Relaxed structures: AuCu

In AuCu, every Au atom was replaced by Pd, Ag or Cd. Each began in the structure of AuCu, and the atoms and the lattice relaxed within its symmetry.

AuCu (P4/mmm), relaxed in PBEsol (VASP):
{"group": "P4/mmm", "cell": {"a": 2.782, "c": 3.674}, "sites": [["Au", "1d", 0.5, 0.5, 0.5], ["Cu", "1a", 0, 0, 0]]}

AuCu (P4/mmm), relaxed in r2SCAN (GPAW):
{"group": "P4/mmm", "cell": {"a": 2.827, "c": 3.692}, "sites": [["Au", "1d", 0.5, 0.5, 0.5], ["Cu", "1a", 0, 0, 0]]}

AuCu (P4/mmm), relaxed in mBEEF (VASP):
{"group": "P4/mmm", "cell": {"a": 2.779, "c": 3.678}, "sites": [["Au", "1d", 0.5, 0.5, 0.5], ["Cu", "1a", 0, 0, 0]]}

PdCu (Pm-3m), relaxed in PBEsol (VASP):
{"group": "Pm-3m", "cell": {"a": 2.963}, "sites": [["Cu", "1a", 0, 0, 0], ["Pd", "1b", 0.5, 0.5, 0.5]]}

PdCu (started in Pm-3m), relaxed in mBEEF (VASP):
{"group": "P4/mmm", "cell": {"a": 2.969, "c": 2.974}, "sites": [["Cu", "1a", 0, 0, 0], ["Pd", "1d", 0.5, 0.5, 0.5]]}

AgCu (P4/mmm), unstable to distortion according to a learned potential, relaxed in PBEsol (VASP):
{"group": "P4/mmm", "cell": {"a": 2.748, "c": 3.725}, "sites": [["Ag", "1d", 0.5, 0.5, 0.5], ["Cu", "1a", 0, 0, 0]]}

AgCu (P4/mmm), unstable to distortion according to a learned potential, relaxed in mBEEF (VASP):
{"group": "P4/mmm", "cell": {"a": 2.807, "c": 3.681}, "sites": [["Ag", "1d", 0.5, 0.5, 0.5], ["Cu", "1a", 0, 0, 0]]}

CdCu (P4/mmm), unstable to distortion according to a learned potential, relaxed in PBEsol (VASP):
{"group": "P4/mmm", "cell": {"a": 3.171, "c": 3.071}, "sites": [["Cd", "1d", 0.5, 0.5, 0.5], ["Cu", "1a", 0, 0, 0]]}

PdCu (P4/mmm), held on the lattice of AuCu, relaxed in PBEsol (VASP):
{"group": "P4/mmm", "cell": {"a": 2.782, "c": 3.674}, "sites": [["Cu", "1a", 0, 0, 0], ["Pd", "1d", 0.5, 0.5, 0.5]]}

PdCu (P4/mmm), held on the lattice of AuCu, relaxed in r2SCAN (GPAW):
{"group": "P4/mmm", "cell": {"a": 2.827, "c": 3.694}, "sites": [["Cu", "1a", 0, 0, 0], ["Pd", "1d", 0.5, 0.5, 0.5]]}

PdCu (P4/mmm), held on the lattice of AuCu, relaxed in mBEEF (VASP):
{"group": "P4/mmm", "cell": {"a": 2.779, "c": 3.679}, "sites": [["Cu", "1a", 0, 0, 0], ["Pd", "1d", 0.5, 0.5, 0.5]]}
